Relaxed structures: Na2LiCoH6

The outermost plane of H on both faces of a (110) film of Na2LiCoH6 was replaced by F or Cl. The film has 30 atoms in its cell. They relaxed, at the in-plane lattice that an earlier step gave it.

A (110) film of Na2LiCoH6, about 7 Å thick, relaxed in PBEsol (VASP):
30
Lattice="4.9318 0 0 0 6.9746 0 0 0 20.1106" pbc="T T F"
H 1.489 0 6.473
H 3.443 0 6.473
Na 0 1.487 7.546
H 2.466 1.564 7.491
H 2.466 5.41 7.491
Na 0 5.487 7.546
Co 2.466 0 7.618
Li 2.466 3.487 7.852
H 1.345 0 8.715
H 3.587 0 8.715
H 1.055 3.487 8.945
H 3.877 3.487 8.945
Li 0 0 10.055
Na 2.466 1.636 10.055
H 0 1.954 10.055
Co 0 3.487 10.055
H 0 5.021 10.055
Na 2.466 5.338 10.055
H 1.055 3.487 11.166
H 3.877 3.487 11.166
H 1.345 0 11.395
H 3.587 0 11.395
Li 2.466 3.487 12.258
Co 2.466 0 12.492
Na 0 1.487 12.565
H 2.466 1.564 12.62
H 2.466 5.41 12.62
Na 0 5.487 12.565
H 1.489 0 13.637
H 3.443 0 13.637

A (110) film of Na2LiCoH6, about 7 Å thick, with F for the outermost H, relaxed in PBEsol (VASP):
30
Lattice="4.9318 0 0 0 6.9746 0 0 0 20.1649" pbc="T T F"
F 1.239 0 6.314
F 3.693 0 6.314
Na 0 1.479 7.286
Na 0 5.495 7.286
Co 2.466 0 7.723
H 2.466 1.586 7.749
H 2.466 5.389 7.749
Li 2.466 3.487 7.919
H 1.395 0 8.797
H 3.536 0 8.797
H 1.042 3.487 8.963
H 3.89 3.487 8.963
Li 0 0 10.082
Na 2.466 1.707 10.082
H 0 1.948 10.082
Co 0 3.487 10.082
H 0 5.027 10.082
Na 2.466 5.268 10.082
H 1.042 3.487 11.202
H 3.89 3.487 11.202
H 1.395 0 11.368
H 3.536 0 11.368
Li 2.466 3.487 12.246
Co 2.466 0 12.442
H 2.466 1.586 12.416
H 2.466 5.389 12.416
Na 0 1.479 12.878
Na 0 5.495 12.878
F 1.239 0 13.851
F 3.693 0 13.851

A (110) film of Na2LiCoH6, about 7 Å thick, with Cl for the outermost H, relaxed in PBEsol (VASP):
30
Lattice="4.9318 0 0 0 6.9746 0 0 0 20.1649" pbc="T T F"
Cl 1.236 0 5.761
Cl 3.696 0 5.761
Co 2.466 0 7.645
Na 0 1.608 7.626
Na 0 5.366 7.626
H 2.466 1.587 7.691
H 2.466 5.388 7.691
Li 2.466 3.487 7.81
H 1.378 0 8.75
H 3.554 0 8.75
H 1.06 3.487 8.961
H 3.872 3.487 8.961
Li 0 0 10.082
Na 2.466 1.702 10.082
H 0 1.932 10.082
Co 0 3.487 10.082
H 0 5.042 10.082
Na 2.466 5.273 10.082
H 1.06 3.487 11.204
H 3.872 3.487 11.204
H 1.378 0 11.415
H 3.554 0 11.415
Li 2.466 3.487 12.355
Co 2.466 0 12.52
Na 0 1.608 12.539
H 2.466 1.587 12.474
Na 0 5.366 12.539
H 2.466 5.388 12.474
Cl 1.236 0 14.404
Cl 3.696 0 14.404
